Relaxed structures: ZrO2

Films of ZrO2 with (100) faces were cut to different thicknesses. Each has the bulk's composition, and bare surfaces. The in-plane lattice was held at the bulk's, and all atoms relaxed.

The (100) surface of ZrO2 (P42/nmc), 5.4 Å film, relaxed in PBE (Quantum ESPRESSO):
9
Lattice="3.6214 0 0 0 5.2831 0 0 0 16.6228" pbc="T T F"
O 0 1.644 6.307
O 0 4.116 6.577
Zr 1.811 2.628 6.657
O 1.811 1.24 8.311
O 1.811 3.842 8.311
Zr 0 5.155 8.311
Zr 1.811 2.628 9.966
O 0 4.116 10.046
O 0 1.644 10.316

The (100) surface of ZrO2 (P42/nmc), 9.1 Å film, relaxed in PBE (Quantum ESPRESSO):
15
Lattice="3.6214 0 0 0 5.2831 0 0 0 20.2455" pbc="T T F"
O 0 1.407 6.427
O 0 3.901 6.495
Zr 1.811 2.538 6.741
Zr 0 5.229 8.069
O 1.811 1.159 8.27
O 1.811 3.84 8.298
O 0 1.952 10.123
Zr 1.811 2.835 10.123
O 0 4.568 10.123
O 1.811 3.84 11.947
O 1.811 1.159 11.976
Zr 0 5.229 12.177
Zr 1.811 2.538 13.505
O 0 1.407 13.818
O 0 3.901 13.75

The (100) surface of ZrO2 (P42/nmc), 12.7 Å film, relaxed in PBE (Quantum ESPRESSO):
21
Lattice="3.6214 0 0 0 5.2831 0 0 0 23.8683" pbc="T T F"
O 0 1.196 6.347
O 0 3.672 6.421
Zr 1.811 2.339 6.713
Zr 0 5.049 7.931
O 1.811 0.949 8.189
O 1.811 3.653 8.265
O 0 4.602 10.051
O 0 1.994 10.248
Zr 1.811 2.955 10.25
Zr 0 0.36 11.934
O 1.811 1.417 11.934
O 1.811 4.114 11.934
O 0 1.994 13.62
Zr 1.811 2.955 13.618
O 0 4.602 13.818
O 1.811 3.653 15.603
O 1.811 0.949 15.68
Zr 0 5.049 15.938
Zr 1.811 2.339 17.155
O 0 3.672 17.447
O 0 1.196 17.521

The (100) surface of ZrO2 (P42/nmc), 16.3 Å film, relaxed in PBE (Quantum ESPRESSO):
27
Lattice="3.6214 0 0 0 5.2831 0 0 0 27.4911" pbc="T T F"
O 0 1.027 6.307
O 0 3.496 6.38
Zr 1.811 2.169 6.692
Zr 0 4.879 7.869
O 1.811 0.748 8.129
O 1.811 3.469 8.253
O 0 4.502 10.024
O 0 1.911 10.223
Zr 1.811 2.906 10.298
Zr 0 0.347 11.817
O 1.811 4.105 11.929
O 1.811 1.42 11.954
O 0 2.128 13.746
Zr 1.811 3.069 13.746
O 0 4.763 13.746
O 1.811 1.42 15.537
O 1.811 4.105 15.562
Zr 0 0.347 15.674
Zr 1.811 2.906 17.193
O 0 1.911 17.268
O 0 4.502 17.467
O 1.811 3.469 19.238
O 1.811 0.748 19.362
Zr 0 4.879 19.622
Zr 1.811 2.169 20.799
O 0 3.496 21.111
O 0 1.027 21.184
